Relaxed structures: Ge2Si5

The amount of C in Ge2Si5 was varied, by putting it in place of one Ge atom in cells of 28 and 14 atoms. In each cell the atoms and the lattice relaxed.

Ge2Si5 (Imma), relaxed in PBE (VASP):
{"group": "Imma", "cell": {"a": 3.921, "b": 27.452, "c": 5.539}, "sites": [["Ge", "8h", 0, 0.0382, 0.118], ["Si", "4e", 0, 0.25, 0.8735], ["Si", "8h", 0, 0.1109, 0.8712], ["Si", "8h", 0, 0.1802, 0.1271]]}

C substituting for Ge in Ge2Si5 (Imma), 12.5% C, relaxed in PBE (VASP):
28
Lattice="-3.8675 0.0033 -5.4509 -3.869 -0.0034 5.4519 -1.9337 13.514 -2.7337" pbc="T T T"
Ge -7.737 12.852 -4.891
Si -3.851 4.801 -4.799
Si -3.864 8.63 -4.786
Ge -3.865 12.482 -4.806
Ge -4.12 1.046 -4.584
Si -5.802 4.684 -3.435
Si -5.803 8.613 -3.439
Ge -5.793 12.581 -3.358
Si -5.803 2.629 -2.15
Si -5.804 6.659 -2.079
Si -1.931 6.766 -2.063
Si -5.812 10.542 -2.064
Si -1.922 10.582 -2.06
Si -1.932 2.986 -2.007
Si -7.732 2.873 -0.703
Si -3.872 2.895 -0.704
Si -7.734 6.717 -0.709
Si -3.871 6.789 -0.71
Si -7.736 10.52 -0.718
Si -3.869 10.71 -0.712
Si -3.884 4.841 0.648
Si -3.871 8.744 0.653
Ge -3.62 1.043 0.864
Si -5.802 4.85 2.021
Si -5.802 8.675 2.015
Ge -5.805 1.028 2.091
C -1.935 1.06 2.131
Ge -5.81 12.598 2.095

C substituting for Ge in Ge2Si5 (Imma), 25% C, relaxed in PBE (VASP):
14
Lattice="-3.8117 0 0 0 0.0047 -5.3782 1.9058 -13.3301 -2.6774" pbc="T T T"
Ge -1.906 -12.292 -7.039
Si 0 -8.726 -6.07
Si 0 -4.81 -6.083
C 0 -12.291 -5.913
Si 0 -10.745 -4.777
Si 0 -6.757 -4.753
Si 0 -2.881 -4.746
Si -1.906 -10.561 -3.372
Si -1.906 -6.657 -3.392
Si -1.906 -2.752 -3.389
Si -1.906 -8.603 -2.071
Si -1.906 -4.709 -2.06
Ge -1.906 -0.657 -2.121
Ge 0 -0.836 -0.604
